Computed properties of BaIn2SbP (P63mc)

BaIn2SbP was modelled from CaIn2AsP (P63mc; itself made from CaGa2P2 by substitution) by replacing As by Sb, then replacing Ca by Ba.

Structure relaxed by PBE in the program VASP. Also run on that structure: the hybrid HSE06+D3(BJ) (VASP). Relaxed separately: the machine-learned potential MACE-MPA-0.

Computing times, on virtual CPUs of a shared server
Method | k-points | One run
PBE (VASP) | 7×7×2 | 4.3 min on 1 CPU
LAK (VASP) | 7×7×2 | 20 min on 2 CPUs
HSE06+D3(BJ) (VASP) | 4×4×1 | 8.5 min on 4 CPUs
MACE-MPA-0 | n/a | under 1 s on 1 CPU
One run is the wall time to compute the 10-atom cell from scratch, at fixed geometry with those k-points, plus any analysis of its bands, orbitals and charges, which differs between methods.

The HSE06+D3(BJ) k-mesh misses a band edge, which was reached by a step of 0.23 eV along the PBE bands. The formation energy's elemental references include orthorhombic P. A review of the runs doubts the band gap from HSE06+D3(BJ) (VASP), as the step to a band edge, which was taken from another method's bands, may not hold here.

The crystal is hexagonal (P63mc). Its primitive cell in POSCAR format:
BaIn2SbP
1.0
4.4749 0 0
-2.2374 3.8754 0
0 0 19.066
P Ba Sb In
2 2 2 4
Direct
0.6667 0.3333 0.3855
0.3333 0.6667 0.8855
0 0 0.9884
0 0 0.4884
0.3333 0.6667 0.616
0.6667 0.3333 0.116
0.6667 0.3333 0.8294
0.3333 0.6667 0.1806
0.3333 0.6667 0.3294
0.6667 0.3333 0.6806

Property | PBE | HSE06+D3(BJ) | MACE-MPA-0
Band gap (eV) | 0.45 | 0.34 | n/a
Formation energy (eV/atom) | −0.505 | n/a | −0.500
Volume per atom (Å³) | 33.06 | n/a | 32.96
Bulk modulus (GPa) | 37 | n/a | 37
Shear modulus (GPa) | 23 | n/a | 19
Debye temperature from elasticity (K) | 216 | n/a | 198
Highest TO phonon at Γ (cm⁻¹) | 222 | n/a | 197

In PBE the gap is nearly direct; the valence edge is mainly P p, Sb p and In s; the conduction edge is mainly Sb p, In p and P p.

At 0 K, PBE finds no imaginary vibration at the zone centre.